Relaxed structures: Cs2MgCl4

Films of Cs2MgCl4 were cut with (001) or (100) faces. Each has the bulk's composition, and bare surfaces. Indices refer to the conventional cell of the ordered crystal (I4/mmm). The in-plane lattice was held at the bulk's, and all atoms relaxed.

Cs2MgCl4 (I4/mmm), relaxed in MS-PBEl (VASP):
{"group": "I4/mmm", "cell": {"a": 5.223, "c": 17.334}, "sites": [["Cl", "4c", 0, 0.5, 0], ["Cl", "4e", 0, 0, 0.1447], ["Cs", "4e", 0, 0, 0.3567], ["Mg", "2a", 0, 0, 0]]}

Cs2MgCl4 (I4/mmm), relaxed in LDA (SIESTA):
{"group": "I4/mmm", "cell": {"a": 4.959, "c": 16.381}, "sites": [["Cl", "4c", 0, 0.5, 0], ["Cl", "4e", 0, 0, 0.151], ["Cs", "4e", 0, 0, 0.3558], ["Mg", "2a", 0, 0, 0]]}

The (001) surface of Cs2MgCl4 (I4/mmm), 8.4 Å film, relaxed in HSE06 (VASP):
7
Lattice="5.1254 0 0 0 5.1254 0 0 0 17.9672" pbc="T T F"
Cl 2.563 2.563 6.504
Cs 0 0 6.557
Cl 2.563 0 8.984
Cl 0 2.563 8.984
Mg 2.563 2.563 8.984
Cs 0 0 11.411
Cl 2.563 2.563 11.463

The (001) surface of Cs2MgCl4 (I4/mmm), 8.4 Å film, relaxed in PBEsol (GPAW):
7
Lattice="5.0481 0 0 0 5.0481 0 0 0 17.9672" pbc="T T F"
Cl 2.524 2.524 6.504
Cs 0 0 6.594
Cl 2.524 0 8.984
Cl 0 2.524 8.984
Mg 2.524 2.524 8.984
Cs 0 0 11.373
Cl 2.524 2.524 11.463

The (001) surface of Cs2MgCl4 (I4/mmm), 8.4 Å film, relaxed in r2SCAN (VASP):
7
Lattice="5.0918 0 0 0 5.0918 0 0 0 17.9672" pbc="T T F"
Cs 0 0 6.546
Cl 2.546 2.546 6.497
Cl 2.546 0 8.984
Cl 0 2.546 8.984
Mg 2.546 2.546 8.984
Cs 0 0 11.421
Cl 2.546 2.546 11.471

The (001) surface of Cs2MgCl4 (I4/mmm), 8.4 Å film, relaxed in MS-PBEl (VASP):
7
Lattice="5.2237 0 0 0 5.2237 0 0 0 17.9672" pbc="T T F"
Cs 0 0 6.518
Cl 2.612 2.612 6.485
Cl 2.612 0 8.984
Cl 0 2.612 8.984
Mg 2.612 2.612 8.984
Cs 0 0 11.449
Cl 2.612 2.612 11.483

The (001) surface of Cs2MgCl4 (I4/mmm), 8.4 Å film, relaxed in LDA (SIESTA):
7
Lattice="4.959 0 0 0 4.959 0 0 0 17.9672" pbc="T T F"
Cl 2.48 2.48 6.522
Cs 0 0 6.647
Cl 2.48 0 8.984
Cl 0 2.48 8.984
Mg 2.48 2.48 8.984
Cs 0 0 11.32
Cl 2.48 2.48 11.445

The (100) surface of Cs2MgCl4 (I4/mmm), 10.1 Å film, relaxed in MS-PBEl (VASP):
28
Lattice="17.3349 0 0 0 5.2237 0 0 0 20.5749" pbc="T T F"
Cl 0 0 6.088
Cs 2.618 2.612 6.314
Cs 14.717 2.612 6.314
Cl 6.259 2.612 6.548
Cl 11.076 2.612 6.548
Cl 8.667 0 6.588
Mg 8.667 2.612 6.863
Mg 0 0 8.59
Cl 2.542 0 8.699
Cl 14.793 0 8.699
Cl 0 2.612 8.695
Cs 6.199 0 9.06
Cs 11.136 0 9.06
Cl 8.667 2.612 9.348
Cl 0 0 11.227
Cs 2.469 2.612 11.515
Cs 14.866 2.612 11.515
Cl 8.667 0 11.88
Cl 6.125 2.612 11.876
Cl 11.21 2.612 11.876
Mg 8.667 2.612 11.985
Mg 0 0 13.712
Cl 2.409 0 14.027
Cl 14.926 0 14.027
Cl 0 2.612 13.987
Cs 6.049 0 14.261
Cs 11.285 0 14.261
Cl 8.667 2.612 14.487

The (100) surface of Cs2MgCl4 (I4/mmm), 10.1 Å film, relaxed in LDA (SIESTA):
28
Lattice="16.3816 0 0 0 4.959 0 0 0 20.5749" pbc="T T F"
Cl 0 0 6.268
Cl 8.191 0 6.636
Cs 2.449 2.48 6.583
Cs 13.932 2.48 6.583
Cl 5.777 2.48 6.806
Cl 10.605 2.48 6.806
Mg 8.191 2.48 6.922
Mg 0 0 8.709
Cl 2.498 0 8.829
Cl 13.884 0 8.829
Cl 0 2.48 8.842
Cs 5.862 0 9.146
Cs 10.519 0 9.146
Cl 8.191 2.48 9.363
Cl 0 0 11.212
Cs 2.329 2.48 11.429
Cs 14.053 2.48 11.429
Cl 8.191 0 11.733
Cl 5.693 2.48 11.746
Cl 10.689 2.48 11.746
Mg 8.191 2.48 11.866
Mg 0 0 13.653
Cl 2.414 0 13.769
Cl 13.968 0 13.769
Cl 0 2.48 13.939
Cs 5.742 0 13.992
Cs 10.64 0 13.992
Cl 8.191 2.48 14.307
